Relaxed structures: W4S5Se3

Sheets with different numbers of (100) layers were taken from layered W4S5Se3, stacked as in the bulk. Indices refer to the conventional cell of the ordered crystal (Cm). On the hexagonal axes of the simpler crystal in which S and Se aren't told apart, (100) is of the type {0001}. Each sheet stands free in vacuum, and its atoms and in-plane lattice relaxed.

W4S5Se3 (Cm), relaxed in PBE+D3(BJ) (GPAW):
{"group": "Cm", "cell": {"a": 12.865, "b": 6.403, "c": 5.544, "beta": 106.71}, "sites": [["S", "2a", 0.1274, 0.5, 0.7509], ["S", "2a", 0.13, 0, 0.7528], ["S", "2a", 0.3762, 0.5, 0.5846], ["S", "4b", 0.1278, 0.2506, 0.2525], ["Se", "2a", 0.3625, 0, 0.5745], ["Se", "4b", 0.3628, 0.252, 0.0751], ["W", "2a", 0.0023, 0.5, 0.0018], ["W", "2a", 0.0033, 0, 0.9992], ["W", "4b", 0.0025, 0.2477, 0.503]]}

A sheet of W4S5Se3 (Cm), 1 layer, relaxed in PBE+D3(BJ) (GPAW):
12
Lattice="5.5477 0 0 0 6.4057 0 0 0 16.2968" pbc="T T F"
S 3.695 0 6.491
S 0.925 1.602 6.525
S 3.7 3.203 6.529
S 0.925 4.803 6.525
W 5.53 0 8.065
W 2.781 1.587 8.071
W 0.003 3.203 8.077
W 2.781 4.818 8.071
S 3.7 0 9.625
Se 0.925 1.588 9.798
Se 3.697 3.203 9.8
Se 0.925 4.818 9.798

A sheet of W4S5Se3 (Cm), 2 layers, relaxed in PBE+D3(BJ) (GPAW):
24
Lattice="5.5459 0 0 0 6.4038 0 0 0 22.4643" pbc="T T F"
S 3.693 0 6.48
S 0.924 1.601 6.514
S 3.697 3.202 6.517
S 0.924 4.803 6.514
W 5.526 0 8.054
W 2.779 1.586 8.06
W 0.003 3.202 8.065
W 2.779 4.818 8.06
S 3.697 0 9.618
Se 0.924 1.588 9.783
Se 3.694 3.202 9.783
Se 0.924 4.816 9.783
S 5.545 0 12.71
S 2.778 1.596 12.705
S 5.544 3.202 12.677
S 2.778 4.807 12.705
W 1.835 3.202 14.24
W 1.852 0 14.255
W 4.631 1.614 14.251
W 4.631 4.789 14.251
S 0.006 3.202 15.803
Se 0 0 15.98
Se 2.774 1.614 15.976
Se 2.774 4.789 15.976
